Relaxed structures: HfZr3O8

A uniaxial stress strained HfZr3O8 along [010]. Positive strain is tensile. Indices refer to the conventional cell of the ordered crystal (Pmm2). On the tetragonal axes of the simpler crystal in which Zr and Hf aren't told apart, [010] is of the type <100>. The atoms and the rest of the lattice relaxed, so that the only stress is the imposed one.

HfZr3O8 (Pmm2), -0.8% uniaxial strain along [010], relaxed in PBEsol (VASP):
{"group": "Pmm2", "cell": {"a": 3.596, "b": 7.098, "c": 5.169}, "sites": [["Hf", "1b", 0, 0.5, 0.0022], ["O", "1c", 0.5, 0, 0.2025], ["O", "1c", 0.5, 0, 0.7033], ["O", "1d", 0.5, 0.5, 0.199], ["O", "1d", 0.5, 0.5, 0.7052], ["O", "2g", 0, 0.2516, 0.7978], ["O", "2g", 0, 0.2528, 0.297], ["Zr", "1a", 0, 0, 0.9998], ["Zr", "2h", 0.5, 0.2509, 0.4992]]}

HfZr3O8 (Pmm2), -1.6% uniaxial strain along [010], relaxed in PBEsol (VASP):
{"group": "Pmm2", "cell": {"a": 3.613, "b": 7.041, "c": 5.173}, "sites": [["Hf", "1b", 0, 0.5, 0.0032], ["O", "1c", 0.5, 0, 0.2021], ["O", "1c", 0.5, 0, 0.7043], ["O", "1d", 0.5, 0.5, 0.1984], ["O", "1d", 0.5, 0.5, 0.7059], ["O", "2g", 0, 0.2516, 0.7969], ["O", "2g", 0, 0.2529, 0.2975], ["Zr", "1a", 0, 0, 0.0006], ["Zr", "2h", 0.5, 0.2509, 0.4984]]}

HfZr3O8 (Pmm2), -2.4% uniaxial strain along [010], relaxed in PBEsol (VASP):
{"group": "Pmm2", "cell": {"a": 3.631, "b": 6.984, "c": 5.178}, "sites": [["Hf", "1b", 0, 0.5, 0.0042], ["O", "1c", 0.5, 0, 0.2016], ["O", "1c", 0.5, 0, 0.7053], ["O", "1d", 0.5, 0.5, 0.1977], ["O", "1d", 0.5, 0.5, 0.7067], ["O", "2g", 0, 0.2516, 0.796], ["O", "2g", 0, 0.2529, 0.298], ["Zr", "1a", 0, 0, 0.0014], ["Zr", "2h", 0.5, 0.2509, 0.4976]]}

HfZr3O8 (Pmm2), -2.4% uniaxial strain along [010], other dimensions held, relaxed in PBEsol (VASP):
{"group": "Pmm2", "cell": {"a": 3.579, "b": 6.984, "c": 5.165}, "sites": [["Hf", "1b", 0, 0.5, 0.0027], ["O", "1c", 0.5, 0, 0.2051], ["O", "1c", 0.5, 0, 0.7076], ["O", "1d", 0.5, 0.5, 0.2012], ["O", "1d", 0.5, 0.5, 0.7092], ["O", "2g", 0, 0.2515, 0.7937], ["O", "2g", 0, 0.2527, 0.2946], ["Zr", "1a", 0, 0, 0.0005], ["Zr", "2h", 0.5, 0.2508, 0.4986]]}
